Relaxed structures: La3NTe3

In La3NTe3, one N atom in 4 was replaced by C, O or P. All runs used one cell of 28 atoms, in which the atoms and the lattice relaxed.

La3NTe3 (C2/m), relaxed in r2SCAN (our DFT code):
{"group": "C2/m", "cell": {"a": 8.845, "b": 13.149, "c": 7.917, "beta": 102.68}, "sites": [["La", "4i", 0.1007, 0, 0.3352], ["La", "8j", 0.2044, 0.3567, 0.2209], ["N", "4i", 0.1702, 0, 0.6501], ["Te", "4g", 0, 0.1645, 0], ["Te", "4h", 0, 0.2498, 0.5], ["Te", "4i", 0.1108, 0.5, 0.8452]]}

La3NTe3 (C2/m), relaxed in PBEsol (our DFT code):
{"group": "C2/m", "cell": {"a": 8.693, "b": 12.782, "c": 7.874, "beta": 102.79}, "sites": [["La", "4i", 0.1052, 0, 0.3396], ["La", "8j", 0.2053, 0.3539, 0.2183], ["N", "4i", 0.1682, 0, 0.6522], ["Te", "4g", 0, 0.1612, 0], ["Te", "4h", 0, 0.2534, 0.5], ["Te", "4i", 0.1117, 0.5, 0.8505]]}

La3NTe3 (C2/m), relaxed in r2SCAN+D3(BJ)-ATM (our DFT code):
{"group": "C2/m", "cell": {"a": 8.804, "b": 13.041, "c": 7.899, "beta": 102.69}, "sites": [["La", "4i", 0.1022, 0, 0.3363], ["La", "8j", 0.2045, 0.3558, 0.2202], ["N", "4i", 0.1699, 0, 0.6504], ["Te", "4g", 0, 0.1639, 0], ["Te", "4h", 0, 0.2514, 0.5], ["Te", "4i", 0.1106, 0.5, 0.8455]]}

La3NTe3 (C2/m), relaxed in LDA (CP2K):
{"group": "C2/m", "cell": {"a": 8.662, "b": 12.77, "c": 7.853, "beta": 103.12}, "sites": [["La", "4i", 0.1065, 0, 0.3393], ["La", "8j", 0.205, 0.3536, 0.2177], ["N", "4i", 0.1665, 0, 0.6507], ["Te", "4g", 0, 0.161, 0], ["Te", "4h", 0, 0.2567, 0.5], ["Te", "4i", 0.1114, 0.5, 0.8515]]}

C substituting for N in La3NTe3 (C2/m), 1 in 4, spin-polarized, relaxed in r2SCAN (our DFT code):
28
Lattice="-8.816 0 -0.0401 2.6787 -6.5708 7.7883 2.6787 6.5708 7.7883" pbc="T T T"
Te -5.651 0 1.154
La 0.291 0 2.578
N -2.136 0 2.697
Te -5.246 -3.253 3.893
Te -5.246 3.253 3.893
C 0.268 0 5.037
La -2.092 0 5.159
La 1.176 -1.948 6.002
La 1.176 1.948 6.002
La -3.129 -4.688 6.059
La -3.129 4.688 6.059
Te -5.014 0 6.695
Te -6.114 -4.377 7.751
Te -1.746 -2.154 7.779
Te -1.746 2.154 7.779
Te -6.114 4.377 7.751
Te 1.564 0 8.883
La -0.309 -4.692 9.482
La -4.654 -1.918 9.53
La -4.654 1.918 9.53
La -0.309 4.692 9.482
La -1.362 0 10.393
N -3.743 0 10.502
Te 1.758 -3.17 11.626
Te 1.758 3.17 11.626
N -1.33 0 12.811
La -3.727 0 12.951
Te 2.222 0 14.368

C substituting for N in La3NTe3 (C2/m), 1 in 4, spin-polarized, relaxed in PBEsol (our DFT code):
28
Lattice="-8.6476 0 -0.0001 2.5925 -6.3743 7.7371 2.5925 6.3743 7.7371" pbc="T T T"
Te -5.553 0 1.118
La 0.314 0 2.618
N -2.075 0 2.688
Te -5.168 -3.097 3.893
Te -5.168 3.097 3.893
C 0.221 0 5.045
La -2.12 0 5.11
La 1.133 -1.927 6.009
La 1.133 1.927 6.009
La -3.113 -4.509 6.057
La -3.113 4.509 6.057
Te -4.924 0 6.695
Te -6.035 -4.3 7.74
Te -1.744 -2.044 7.745
Te -1.744 2.044 7.745
Te -6.035 4.3 7.74
Te 1.467 0 8.797
La -0.332 -4.511 9.421
La -0.332 4.511 9.421
La -4.607 -1.891 9.466
La -4.607 1.891 9.466
N -3.704 0 10.442
La -1.343 0 10.38
Te 1.684 -3.03 11.565
Te 1.684 3.03 11.565
La -3.76 0 12.849
N -1.393 0 12.765
Te 2.112 0 14.343

C substituting for N in La3NTe3 (C2/m), 1 in 4, spin-polarized, relaxed in r2SCAN+D3(BJ)-ATM (our DFT code):
28
Lattice="-8.7709 0 -0.0311 2.6572 -6.5115 7.7732 2.6572 6.5115 7.7732" pbc="T T T"
Te -5.623 0 1.152
La 0.298 0 2.586
N -2.123 0 2.693
Te -5.22 -3.196 3.893
Te -5.22 3.196 3.893
C 0.253 0 5.035
La -2.106 0 5.141
La 1.161 -1.942 5.998
La 1.161 1.942 5.998
La -3.122 -4.634 6.058
La -3.122 4.634 6.058
Te -4.996 0 6.69
Te -6.091 -4.346 7.745
Te -6.091 4.346 7.745
Te -1.744 -2.123 7.768
Te -1.744 2.123 7.768
Te 1.547 0 8.864
La -0.314 -4.637 9.46
La -4.637 -1.913 9.514
La -4.637 1.913 9.514
La -0.314 4.637 9.46
La -1.348 0 10.389
N -3.728 0 10.486
Te 1.738 -3.117 11.604
Te 1.738 3.117 11.604
N -1.341 0 12.794
La -3.734 0 12.922
Te 2.195 0 14.348

O substituting for N in La3NTe3 (C2/m), 1 in 4, relaxed in r2SCAN (our DFT code):
28
Lattice="-8.8462 0 -0.0424 2.6894 -6.5325 7.731 2.6894 6.5325 7.731" pbc="T T T"
Te -5.693 0 1.169
La 0.269 0 2.529
N -2.119 0 2.708
Te -5.287 -3.237 3.843
Te -5.287 3.237 3.843
Te -0.842 -3.209 3.871
Te -0.842 3.209 3.871
O 0.399 0 4.997
La -2.076 0 5.101
La -3.164 -4.658 6.005
La -3.164 4.658 6.005
La 1.302 -1.904 6.068
La 1.302 1.904 6.068
Te -4.907 0 6.49
Te 2.673 -4.387 7.73
Te -1.717 -2.126 7.693
Te -1.717 2.126 7.693
Te 2.673 4.387 7.73
Te 1.449 0 8.901
La -0.334 -4.651 9.41
La -4.724 -1.875 9.395
La -4.724 1.875 9.395
La -0.334 4.651 9.41
La -1.429 0 10.296
N -3.829 0 10.417
N -1.361 0 12.724
La -3.781 0 12.841
Te 2.191 0 14.254

O substituting for N in La3NTe3 (C2/m), 1 in 4, relaxed in PBEsol (our DFT code):
28
Lattice="-8.6906 0 -0.0186 2.6216 -6.3428 7.6891 2.6216 6.3428 7.6891" pbc="T T T"
Te -5.597 0 1.125
La 0.3 0 2.563
N -2.065 0 2.679
Te -5.205 -3.08 3.839
Te -5.205 3.08 3.839
Te -0.842 -3.164 3.856
Te -0.842 3.164 3.856
La -2.087 0 5.043
O 0.359 0 4.989
La -3.142 -4.486 6.003
La -3.142 4.486 6.003
La 1.249 -1.881 6.055
La 1.249 1.881 6.055
Te -4.833 0 6.531
Te 2.608 -4.304 7.693
Te -1.71 -2.023 7.66
Te -1.71 2.023 7.66
Te 2.608 4.304 7.693
Te 1.402 0 8.823
La -0.338 -4.481 9.345
La -4.65 -1.857 9.348
La -4.65 1.857 9.348
La -0.338 4.481 9.345
La -1.397 0 10.288
N -3.765 0 10.372
N -1.4 0 12.68
La -3.784 0 12.763
Te 2.111 0 14.222

O substituting for N in La3NTe3 (C2/m), 1 in 4, relaxed in r2SCAN+D3(BJ)-ATM (our DFT code):
28
Lattice="-8.804 0 -0.0359 2.671 -6.4773 7.7147 2.671 6.4773 7.7147" pbc="T T T"
Te -5.663 0 1.166
La 0.283 0 2.536
N -2.104 0 2.701
Te -5.264 -3.185 3.838
Te -5.264 3.185 3.838
Te -0.841 -3.206 3.864
Te -0.841 3.206 3.864
O 0.385 0 4.988
La -2.082 0 5.083
La -3.158 -4.607 6
La -3.158 4.607 6
La 1.287 -1.898 6.061
La 1.287 1.898 6.061
Te -4.891 0 6.486
Te 2.656 -4.36 7.715
Te -1.716 -2.1 7.68
Te -1.716 2.1 7.68
Te 2.656 4.36 7.715
Te 1.436 0 8.881
La -0.334 -4.6 9.387
La -4.706 -1.871 9.376
La -4.706 1.871 9.376
La -0.334 4.6 9.387
La -1.418 0 10.289
N -3.815 0 10.399
N -1.37 0 12.704
La -3.787 0 12.811
Te 2.167 0 14.228

P substituting for N in La3NTe3 (C2/m), 1 in 4, relaxed in r2SCAN (our DFT code):
28
Lattice="-8.8938 0 -0.1086 2.7625 -6.6646 7.8781 2.7625 6.6646 7.8781" pbc="T T T"
Te -5.704 0 1.115
La 0.19 0 2.252
N -2.251 0 2.691
P 0.626 0 4.917
La -2.177 0 5.116
La -3.055 -4.778 6.029
La -3.055 4.778 6.029
La 1.365 -2.145 6.293
La 1.365 2.145 6.293
Te -4.905 0 6.69
Te -6.031 -4.451 7.76
Te -1.696 -2.203 7.822
Te -1.696 2.203 7.822
Te -6.031 4.451 7.76
Te 1.522 0 9.123
La -0.358 -4.751 9.624
La -4.684 -1.878 9.58
La -4.684 1.878 9.58
La -0.358 4.751 9.624
La -1.332 0 10.451
N -3.787 0 10.576
Te 1.84 -3.342 11.773
Te -2.538 -3.247 11.782
Te -2.538 3.247 11.782
Te 1.84 3.342 11.773
N -1.193 0 12.915
La -3.614 0 13.006
Te 2.409 0 14.533

P substituting for N in La3NTe3 (C2/m), 1 in 4, relaxed in PBEsol (our DFT code):
28
Lattice="-8.7468 0 -0.0932 2.704 -6.4831 7.8116 2.704 6.4831 7.8116" pbc="T T T"
Te -5.598 0 1.087
La 0.212 0 2.282
N -2.196 0 2.658
P 0.568 0 4.921
La -2.201 0 5.055
La -3.017 -4.614 6.01
La -3.017 4.614 6.01
La 1.308 -2.128 6.258
La 1.308 2.128 6.258
Te -4.861 0 6.668
Te -5.932 -4.373 7.704
Te -5.932 4.373 7.704
Te -1.697 -2.093 7.755
Te -1.697 2.093 7.755
Te 1.467 0 9.002
La -0.34 -4.584 9.521
La -4.62 -1.86 9.489
La -4.62 1.86 9.489
La -0.34 4.584 9.521
La -1.312 0 10.408
N -3.736 0 10.482
Te -2.504 -3.187 11.69
Te 1.81 -3.241 11.677
Te -2.504 3.187 11.69
Te 1.81 3.241 11.677
N -1.202 0 12.841
La -3.596 0 12.887
Te 2.353 0 14.452

P substituting for N in La3NTe3 (C2/m), 1 in 4, relaxed in r2SCAN+D3(BJ)-ATM (our DFT code):
28
Lattice="-8.8551 0 -0.1068 2.7492 -6.61 7.855 2.7492 6.61 7.855" pbc="T T T"
Te -5.674 0 1.117
La 0.199 0 2.258
N -2.238 0 2.68
P 0.616 0 4.913
La -2.183 0 5.097
La -3.043 -4.728 6.018
La -3.043 4.728 6.018
La 1.351 -2.141 6.277
La 1.351 2.141 6.277
Te -4.894 0 6.671
Te -6.001 -4.423 7.738
Te -6.001 4.423 7.738
Te -1.696 -2.175 7.797
Te -1.696 2.175 7.797
Te 1.511 0 9.093
La -4.667 -1.874 9.548
La -4.667 1.874 9.548
La -0.351 -4.7 9.588
La -0.351 4.7 9.588
La -1.323 0 10.43
N -3.774 0 10.545
Te 1.839 -3.304 11.738
Te -2.524 -3.238 11.747
Te -2.524 3.238 11.747
Te 1.839 3.304 11.738
N -1.191 0 12.882
La -3.609 0 12.965
Te 2.396 0 14.491

P substituting for N in La3NTe3 (C2/m), 1 in 4, relaxed in LDA (CP2K):
28
Lattice="-8.7208 0 -0.077 2.6821 -6.4757 7.7729 2.6821 6.4757 7.7729" pbc="T T T"
Te -5.584 0 1.11
La 0.193 0 2.214
N -2.184 0 2.663
Te -5.206 -3.262 3.875
Te -5.206 3.262 3.875
P 0.61 0 4.829
La -2.167 0 5.04
La -3.025 -4.604 6.004
La -3.025 4.604 6.004
La 1.283 -2.105 6.235
La 1.283 2.105 6.235
Te -4.833 0 6.65
Te -5.931 -4.351 7.666
Te -1.697 -2.08 7.731
Te -1.697 2.08 7.731
Te -5.931 4.351 7.666
Te 1.453 0 8.939
La -0.375 -4.571 9.49
La -4.618 -1.86 9.452
La -4.618 1.86 9.452
La -0.375 4.571 9.49
La -1.309 0 10.379
N -3.731 0 10.46
Te 1.769 -3.186 11.628
Te 1.769 3.186 11.628
La -3.629 0 12.846
N -1.238 0 12.789
Te 2.307 0 14.406
